Relaxed structures: SrZrO3

In SrZrO3, every Sr atom was replaced by Mg or Ca. Each began in the structure of SrZrO3, and the atoms and the lattice relaxed within its symmetry.

SrZrO3 (R-3c), relaxed in r2SCAN:
{"group": "R-3c", "cell": {"a": 5.837, "c": 14.178}, "sites": [["O", "18e", 0, 0.4323, 0.25], ["Sr", "6a", 0, 0, 0.25], ["Zr", "6b", 0, 0, 0]]}

SrZrO3 (R-3c), relaxed in r2SCAN+D3(BJ):
{"group": "R-3c", "cell": {"a": 5.823, "c": 14.125}, "sites": [["O", "18e", 0, 0.4316, 0.25], ["Sr", "6a", 0, 0, 0.25], ["Zr", "6b", 0, 0, 0]]}

MgZrO3 (R-3c), unstable to distortion according to a learned potential, relaxed in r2SCAN:
{"group": "R-3c", "cell": {"a": 5.404, "c": 14.296}, "sites": [["Mg", "6a", 0, 0, 0.25], ["O", "18e", 0, 0.3611, 0.75], ["Zr", "6b", 0, 0, 0]]}

MgZrO3 (R-3c), unstable to distortion according to a learned potential, relaxed in r2SCAN+D3(BJ):
{"group": "R-3c", "cell": {"a": 5.393, "c": 14.23}, "sites": [["Mg", "6a", 0, 0, 0.25], ["O", "18e", 0, 0.3608, 0.75], ["Zr", "6b", 0, 0, 0]]}

CaZrO3 (R-3c), unstable to distortion according to a learned potential, relaxed in r2SCAN:
{"group": "R-3c", "cell": {"a": 5.706, "c": 13.996}, "sites": [["Ca", "6a", 0, 0, 0.25], ["O", "18e", 0, 0.4031, 0.75], ["Zr", "6b", 0, 0, 0]]}

CaZrO3 (R-3c), unstable to distortion according to a learned potential, relaxed in r2SCAN+D3(BJ):
{"group": "R-3c", "cell": {"a": 5.693, "c": 13.935}, "sites": [["Ca", "6a", 0, 0, 0.25], ["O", "18e", 0, 0.4025, 0.25], ["Zr", "6b", 0, 0, 0]]}

CaZrO3 (R-3c), held on the lattice of SrZrO3, relaxed in r2SCAN:
{"group": "R-3c", "cell": {"a": 5.838, "c": 14.178}, "sites": [["Ca", "6a", 0, 0, 0.25], ["O", "18e", 0, 0.4068, 0.25], ["Zr", "6b", 0, 0, 0]]}

CaZrO3 (R-3c), held on the lattice of SrZrO3, relaxed in r2SCAN+D3(BJ):
{"group": "R-3c", "cell": {"a": 5.823, "c": 14.125}, "sites": [["Ca", "6a", 0, 0, 0.25], ["O", "18e", 0, 0.4061, 0.25], ["Zr", "6b", 0, 0, 0]]}
